Relaxed structures: LaTiO3

In LaTiO3, one O atom in 18 was replaced by N, F or Cl. All runs used one cell of 30 atoms, in which the atoms and the lattice relaxed.

LaTiO3 (R-3c), relaxed in r2SCAN:
{"group": "R-3c", "cell": {"a": 5.606, "c": 13.487}, "sites": [["La", "6a", 0, 0, 0.25], ["O", "18e", 0, 0.4418, 0.25], ["Ti", "6b", 0, 0, 0]]}

LaTiO3 (R-3c), relaxed in r2SCAN+D3(BJ):
{"group": "R-3c", "cell": {"a": 5.589, "c": 13.433}, "sites": [["La", "6a", 0, 0, 0.25], ["O", "18e", 0, 0.4423, 0.25], ["Ti", "6b", 0, 0, 0]]}

LaTiO3 (R-3c), relaxed in HSE06:
{"group": "R-3c", "cell": {"a": 5.605, "c": 13.329}, "sites": [["La", "6a", 0, 0, 0.25], ["O", "18e", 0, 0.44, 0.25], ["Ti", "6b", 0, 0, 0]]}

N substituting for O in LaTiO3 (R-3c), 1 in 18, relaxed in r2SCAN:
30
Lattice="2.7716 4.8689 0.0518 2.7716 -4.8689 -0.0518 0 -0.1399 -13.5875" pbc="T T T"
Ti 5.541 -0.138 -13.582
O 3.899 -0.702 -12.612
O 2.941 -3.374 -12.49
La 2.748 1.495 -12.438
O 1.128 -1.177 -12.316
Ti 2.77 -1.742 -11.346
O 1.642 2.568 -10.308
La 0.017 -0.122 -10.163
O 2.594 -0.09 -10.238
O 1.637 -2.781 -10.078
Ti 2.772 1.504 -9.055
O 1.127 0.916 -8.112
La 2.739 -1.754 -7.885
O 2.96 3.104 -7.872
O 3.906 0.428 -7.824
Ti 2.767 -4.897 -6.809
O 1.655 -0.626 -5.827
N 2.611 -3.304 -5.696
La 2.792 1.565 -5.644
O 4.426 -1.114 -5.514
Ti 2.767 -1.712 -4.583
La 5.511 0.015 -3.455
O 3.906 2.701 -3.465
O 2.96 0.025 -3.417
O 3.899 -2.656 -3.228
Ti 2.772 1.626 -2.234
O 4.409 1.042 -1.263
La 2.789 -1.618 -1.177
O 2.594 3.22 -1.05
O 1.642 0.561 -0.98

N substituting for O in LaTiO3 (R-3c), 1 in 18, relaxed in PBEsol:
30
Lattice="2.7387 4.8379 0.0671 2.7387 -4.8379 -0.0671 0 -0.1822 -13.53" pbc="T T T"
Ti 5.473 -0.18 -13.525
O 3.825 -0.779 -12.619
O 2.808 -3.392 -12.447
La 2.722 1.446 -12.38
O 1.086 -1.168 -12.209
Ti 2.734 -1.766 -11.302
O 1.646 2.48 -10.312
O 2.659 -0.122 -10.197
La 2.744 4.683 -10.057
O 1.643 -2.757 -9.987
Ti 2.74 1.464 -9.011
O 1.09 0.852 -8.126
La 2.715 -1.772 -7.856
O 2.84 3.06 -7.828
O 3.833 0.434 -7.734
Ti 2.738 -4.891 -6.798
O 1.661 -0.668 -5.853
N 2.653 -3.301 -5.682
La 2.761 1.537 -5.615
O 4.4 -1.097 -5.445
Ti 2.738 -1.711 -4.566
La 2.715 -4.83 -3.508
O 3.833 2.639 -3.496
O 2.84 0.013 -3.402
O 3.828 -2.616 -3.171
Ti 2.74 1.609 -2.219
O 4.381 0.992 -1.31
La 2.744 -1.609 -1.173
O 2.659 3.196 -1.034
O 1.646 0.593 -0.918

N substituting for O in LaTiO3 (R-3c), 1 in 18, relaxed in r2SCAN+D3(BJ):
30
Lattice="2.7585 4.855 0.0558 2.7585 -4.855 -0.0558 0 -0.1511 -13.5505" pbc="T T T"
Ti 5.514 -0.149 -13.545
O 3.873 -0.724 -12.594
O 2.898 -3.375 -12.459
La 2.738 1.48 -12.403
O 1.115 -1.171 -12.267
Ti 2.756 -1.746 -11.316
O 1.639 2.54 -10.292
O 2.61 -0.099 -10.209
La 0.013 -0.131 -10.137
O 1.635 -2.769 -10.037
Ti 2.759 1.492 -9.028
O 1.116 0.897 -8.103
La 2.731 -1.755 -7.868
O 3.882 0.431 -7.787
O 2.919 3.091 -7.848
Ti 2.755 -4.889 -6.795
O 1.654 -0.638 -5.825
N 2.621 -3.3 -5.683
La 2.779 1.555 -5.627
O 4.412 -1.106 -5.486
Ti 2.755 -1.71 -4.571
La 2.731 -4.844 -3.499
O 3.882 2.679 -3.468
O 2.919 0.02 -3.407
O 3.875 -2.641 -3.208
Ti 2.759 1.619 -2.227
O 4.394 1.025 -1.273
La 2.771 -1.614 -1.173
O 1.639 0.571 -0.962
O 2.61 3.21 -1.046

N substituting for O in LaTiO3 (R-3c), 1 in 18, relaxed in HSE06:
30
Lattice="2.7418 4.8537 0.0752 2.7418 -4.8537 -0.0752 0 -0.2047 -13.587" pbc="T T T"
Ti 5.477 -0.201 -13.578
O 3.824 -0.861 -12.714
O 2.69 -3.423 -12.505
La 2.748 1.43 -12.43
O 1.082 -1.132 -12.22
Ti 2.735 -1.792 -11.356
O 1.65 2.411 -10.392
La 5.458 -0.182 -10.158
O 2.779 -0.139 -10.246
O 1.645 -2.731 -9.993
Ti 2.745 1.449 -9.05
O 1.096 0.793 -8.194
La 2.742 -1.802 -7.876
O 2.749 3.052 -7.861
O 3.835 0.459 -7.737
Ti 2.746 -4.912 -6.828
O 1.664 -0.711 -5.904
N 2.718 -3.321 -5.711
La 2.76 1.533 -5.636
O 4.406 -1.078 -5.443
Ti 2.746 -1.73 -4.594
La 2.741 -4.84 -3.547
O 3.835 2.606 -3.535
O 2.749 0.014 -3.411
O 3.838 -2.581 -3.154
Ti 2.745 1.616 -2.222
O 4.387 0.942 -1.354
La 2.716 -1.607 -1.189
O 2.779 3.204 -1.027
O 1.65 0.654 -0.88

F substituting for O in LaTiO3 (R-3c), 1 in 18, relaxed in r2SCAN:
30
Lattice="2.8113 4.8321 -0.0103 2.8113 -4.8321 0.0103 0 0.0285 -13.676" pbc="T T T"
Ti 0.014 0.036 -13.673
O 1.37 -1.046 -12.665
O 3.225 -3.195 -12.529
La 2.861 1.637 -12.54
O 4.181 -0.512 -12.404
Ti 2.825 -1.595 -11.396
O 4.273 2.172 -10.406
La 5.606 0.022 -10.333
O 2.44 -0.006 -10.246
O 4.283 -2.162 -10.13
Ti 2.839 1.608 -9.119
O 4.253 0.547 -8.172
La 2.864 -1.58 -8.145
O 3.217 3.181 -7.961
O 1.391 1.037 -7.792
Ti 2.806 4.725 -6.917
O 4.107 -1.079 -5.956
F 2.324 -3.21 -5.691
La 2.625 1.623 -5.702
O 1.296 -0.508 -5.437
Ti 2.806 -1.48 -4.486
O 1.391 2.208 -3.612
O 3.217 0.064 -3.443
O 1.442 -2.134 -3.221
La 0.053 -0.007 -3.249
Ti 2.839 1.637 -2.284
O 1.471 0.575 -1.264
O 2.44 3.251 -1.158
La 2.795 -1.609 -1.061
O 4.273 1.073 -0.998

F substituting for O in LaTiO3 (R-3c), 1 in 18, relaxed in PBEsol:
30
Lattice="2.7899 4.7983 -0.0135 2.7899 -4.7983 0.0135 0 0.0377 -13.5886" pbc="T T T"
Ti 0.017 0.045 -13.586
O 1.36 -1.031 -12.581
La 2.844 1.634 -12.461
O 3.199 -3.164 -12.447
O 4.15 -0.499 -12.327
Ti 2.807 -1.575 -11.322
La 5.564 0.03 -10.272
O 4.244 2.168 -10.335
O 2.427 0.002 -10.182
O 4.258 -2.141 -10.069
Ti 2.818 1.6 -9.062
La 2.844 -1.568 -8.104
O 4.225 0.542 -8.128
O 3.191 3.155 -7.9
O 1.378 1.026 -7.747
Ti 2.783 4.694 -6.877
O 4.065 -1.079 -5.933
F 2.29 -3.183 -5.653
La 2.595 1.615 -5.666
O 1.275 -0.489 -5.386
Ti 2.783 -1.464 -4.456
O 1.378 2.204 -3.586
O 3.191 0.075 -3.432
O 1.435 -2.11 -3.192
La 0.054 0 -3.215
Ti 2.818 1.631 -2.271
O 1.468 0.573 -1.25
O 2.427 3.229 -1.151
La 2.774 -1.598 -1.047
O 4.244 1.062 -0.998

F substituting for O in LaTiO3 (R-3c), 1 in 18, relaxed in r2SCAN+D3(BJ):
30
Lattice="2.8046 4.8095 -0.0104 2.8046 -4.8095 0.0104 0 0.0288 -13.6273" pbc="T T T"
Ti 0.01 0.037 -13.625
O 1.367 -1.035 -12.621
O 3.211 -3.18 -12.485
La 2.849 1.63 -12.495
O 4.172 -0.515 -12.359
Ti 2.815 -1.587 -11.355
O 4.254 2.165 -10.373
La 5.592 0.02 -10.293
O 2.434 -0.007 -10.205
O 4.265 -2.157 -10.093
Ti 2.831 1.601 -9.087
La 2.856 -1.571 -8.108
O 4.245 0.555 -8.139
O 3.206 3.171 -7.938
O 1.391 1.037 -7.759
Ti 2.803 4.707 -6.891
O 4.106 -1.061 -5.928
F 2.332 -3.194 -5.671
La 2.634 1.615 -5.682
O 1.301 -0.518 -5.425
Ti 2.803 -1.476 -4.472
O 1.391 2.193 -3.604
O 3.206 0.06 -3.425
O 1.441 -2.135 -3.213
La 0.051 -0.008 -3.244
Ti 2.831 1.629 -2.276
O 1.46 0.578 -1.26
O 2.434 3.238 -1.158
La 2.787 -1.599 -1.06
O 4.254 1.065 -0.99

F substituting for O in LaTiO3 (R-3c), 1 in 18, relaxed in HSE06:
30
Lattice="2.8238 4.9436 -0.0174 2.8238 -4.9436 0.0174 0 0.0499 -13.3225" pbc="T T T"
O 1.27 -1.154 -12.266
O 3.336 -3.25 -12.201
O 4.094 -0.402 -12.153
La 2.895 1.694 -12.218
Ti 2.883 -1.61 -11.078
La 0.015 0.047 -10.207
O 4.424 2.144 -10.09
O 2.414 0.049 -10.021
O 1.667 2.797 -9.926
Ti 2.847 1.649 -8.857
La 2.837 -1.663 -8.068
O 4.239 0.439 -7.994
O 1.359 1.005 -7.65
O 3.252 3.127 -7.622
Ti 2.803 4.787 -6.748
O 4.023 -1.212 -5.854
La 2.549 1.669 -5.557
F 2.219 -3.275 -5.539
O 1.199 -0.395 -5.242
Ti 2.803 -1.45 -4.366
O 3.252 0.21 -3.492
O 1.359 2.332 -3.463
O 1.415 -2.046 -3.102
La 2.837 -4.887 -3.011
Ti 2.847 1.688 -2.256
O 1.667 0.54 -1.187
O 2.414 3.289 -1.093
O 4.424 1.194 -1.023
La 2.839 -1.653 -0.889
Ti 0.059 0.004 -0.018

Cl substituting for O in LaTiO3 (R-3c), 1 in 18, relaxed in r2SCAN:
30
Lattice="2.8287 4.9352 0.0389 2.8287 -4.9352 -0.0389 0 -0.1063 -13.7255" pbc="T T T"
Ti 0.063 -0.087 -13.711
O 1.409 -1.2 -12.719
O 3.273 -3.388 -12.608
La 2.919 1.548 -12.569
O 4.238 -0.64 -12.458
Ti 2.892 -1.753 -11.465
La 0.02 -0.076 -10.444
O 2.501 -0.113 -10.393
O 4.331 2.128 -10.421
O 1.524 2.566 -10.162
Ti 2.876 1.458 -9.156
O 4.377 0.286 -8.387
La 2.816 -1.645 -8.31
O 1.483 0.636 -7.937
O 3.192 2.92 -7.857
Ti 2.832 4.564 -6.971
O 4.008 -1.175 -6.085
Cl 2.208 -3.334 -5.745
La 2.283 1.601 -5.706
O 1.179 -0.559 -5.366
Ti 2.832 -1.362 -4.441
O 3.192 0.281 -3.555
O 4.312 -2.37 -3.514
O 1.548 -2.02 -3.064
La 2.816 4.847 -3.102
Ti 2.876 1.743 -2.256
O 1.524 0.635 -1.25
La 2.849 -1.657 -1.007
O 4.331 1.074 -0.991
O 2.501 3.315 -1.019

Cl substituting for O in LaTiO3 (R-3c), 1 in 18, relaxed in PBEsol:
30
Lattice="2.8041 4.8996 0.0356 2.8041 -4.8996 -0.0356 0 -0.0971 -13.6255" pbc="T T T"
Ti 0.067 -0.077 -13.613
O 1.4 -1.181 -12.62
O 3.242 -3.355 -12.514
La 2.902 1.544 -12.478
O 4.204 -0.63 -12.372
Ti 2.872 -1.734 -11.379
La 0.022 -0.071 -10.372
O 2.49 -0.103 -10.32
O 4.295 2.124 -10.339
O 1.516 2.554 -10.088
Ti 2.853 1.448 -9.088
O 4.343 0.292 -8.326
La 2.784 -1.629 -8.249
O 1.472 0.621 -7.883
O 3.16 2.893 -7.785
Ti 2.804 4.533 -6.921
O 3.959 -1.16 -6.052
Cl 2.182 -3.307 -5.701
La 2.25 1.593 -5.665
O 1.155 -0.554 -5.314
Ti 2.804 -1.348 -4.41
O 4.276 -2.336 -3.483
O 3.16 0.292 -3.546
La 2.784 4.815 -3.082
O 1.539 -2.006 -3.041
Ti 2.853 1.737 -2.242
O 1.516 0.631 -1.243
La 2.826 -1.643 -0.994
O 4.295 1.061 -0.992
O 2.49 3.289 -1.01

Cl substituting for O in LaTiO3 (R-3c), 1 in 18, relaxed in r2SCAN+D3(BJ):
30
Lattice="2.8198 4.9121 0.0391 2.8198 -4.9121 -0.0391 0 -0.1065 -13.68" pbc="T T T"
Ti 0.064 -0.086 -13.665
O 1.405 -1.193 -12.674
O 3.262 -3.372 -12.566
La 2.911 1.54 -12.527
O 4.225 -0.64 -12.419
Ti 2.884 -1.746 -11.428
La 0.024 -0.082 -10.408
O 2.495 -0.113 -10.359
O 4.318 2.117 -10.385
O 1.522 2.555 -10.13
Ti 2.867 1.449 -9.126
O 4.361 0.287 -8.358
La 2.807 -1.65 -8.28
O 1.474 0.637 -7.914
O 3.183 2.905 -7.829
Ti 2.82 4.545 -6.945
O 3.989 -1.164 -6.066
Cl 2.202 -3.319 -5.726
La 2.28 1.593 -5.687
O 1.17 -0.562 -5.347
Ti 2.82 -1.359 -4.429
O 4.294 -2.363 -3.499
O 3.183 0.281 -3.545
O 1.541 -2.013 -3.055
La 2.807 4.836 -3.094
Ti 2.867 1.737 -2.248
O 1.522 0.631 -1.244
La 2.844 -1.644 -1.005
O 4.318 1.069 -0.989
O 2.495 3.299 -1.015

Cl substituting for O in LaTiO3 (R-3c), 1 in 18, relaxed in HSE06:
30
Lattice="2.8402 5.0253 0.0319 2.8402 -5.0253 -0.0319 0 -0.0912 -13.4119" pbc="T T T"
O 1.296 -1.301 -12.383
O 3.348 -3.434 -12.316
La 2.91 1.591 -12.284
O 4.136 -0.541 -12.217
Ti 2.91 -1.759 -11.179
La 2.847 -5.061 -10.351
O 2.442 -0.052 -10.166
O 4.418 2.106 -10.154
O 1.668 2.661 -9.959
Ti 2.862 1.524 -8.919
La 2.777 -1.631 -8.22
O 4.399 0.24 -8.211
O 1.522 0.643 -7.751
O 3.233 2.921 -7.617
Ti 2.852 4.631 -6.809
O 4.014 -1.221 -5.932
Cl 2.204 -3.388 -5.61
La 2.266 1.637 -5.578
O 1.174 -0.53 -5.255
Ti 2.852 -1.357 -4.346
O 3.233 0.353 -3.538
O 1.522 2.631 -3.404
O 1.559 -1.991 -2.976
La 5.617 -0.12 -2.967
Ti 2.862 1.751 -2.237
O 1.668 0.614 -1.197
O 4.418 1.168 -1.002
O 2.442 3.326 -0.99
La 2.847 -1.715 -0.868
Ti 0.069 0.008 -0.009
